Trigonal Cd5ZnS5Te from first principles

The starting structure is that of CdS (P6_3mc), with 1/6 of the S replaced by Te and 1/6 of the Cd replaced by Zn in one ordered arrangement.

PBEsol: plane-wave DFT (VASP), gave the structure
HSE06: hybrid DFT (VASP), relaxed for itself
MACE-MPA-0: machine-learned potential, relaxed for itself

Computing times, on virtual CPUs of a shared Intel Xeon server
Method | k-points | One run
PBEsol (VASP) | 7×7×1 | not given
r2SCAN (GPAW) | 7×7×1 | 94 s on 8 CPUs
M08-HX (VASP) | 4×4×1 | not given
HSE06 (VASP) | 4×4×1 | not given
MACE-MPA-0 | n/a | under 1 s on 1 CPU
One run is the wall time to compute the 12-atom cell from scratch, at fixed geometry with those k-points, plus any analysis of its bands, orbitals and charges, which differs between methods. Semilocal runs correct the energies, forces and stresses of HSE06 (VASP) for a coarse k-mesh, and a single run's time leaves them out.

Spin-orbit coupling is left out of the properties listed below, though the crystal holds Te. The formation energy's elemental references include the S8 molecule. The HSE06 k-mesh is coarse, which can put its gap about 0.1 eV off.

Property | PBEsol | HSE06 | MACE-MPA-0
Band gap (eV) | 0.00 | 0.71 | n/a
Formation energy (eV/atom) | −0.560 | −0.701 | −0.600
Volume per atom (Å³) | 25.27 | 26.05 | 26.81
Bulk modulus (GPa) | 58 | n/a | 47
Harmonic-mean electron mass (m_e) | n/a | 0.156 | n/a
Harmonic-mean hole mass (m_e) | n/a | 0.34 | n/a

It has no band gap in PBEsol. M08-HX typically makes a semiconductor's gap 2.1 eV too wide. The hybrid M08-HX in the program VASP disagrees on the band gap, giving 2.78 eV. LMBJ in the program VASP has no result, as it failed a test of convergence.

At 0 K, PBEsol finds no imaginary vibration at the zone centre.

The crystal is trigonal (P3m1). Its primitive cell in POSCAR format:
Cd5ZnS5Te
1.0
4.1332 0 0
-2.0666 3.5795 0
0 0 20.4951
S Zn Cd Te
5 1 5 1
Direct
0 0 0.2777
0.6667 0.3333 0.1346
0.6667 0.3333 0.4414
0 0 0.9698
0.6667 0.3333 0.8056
0 0 0.1642
0.6667 0.3333 0.011
0 0 0.4822
0.6667 0.3333 0.3179
0 0 0.8468
0.6667 0.3333 0.6839
0 0 0.619

Zn has 4 S at 2.33 to 2.46 Å.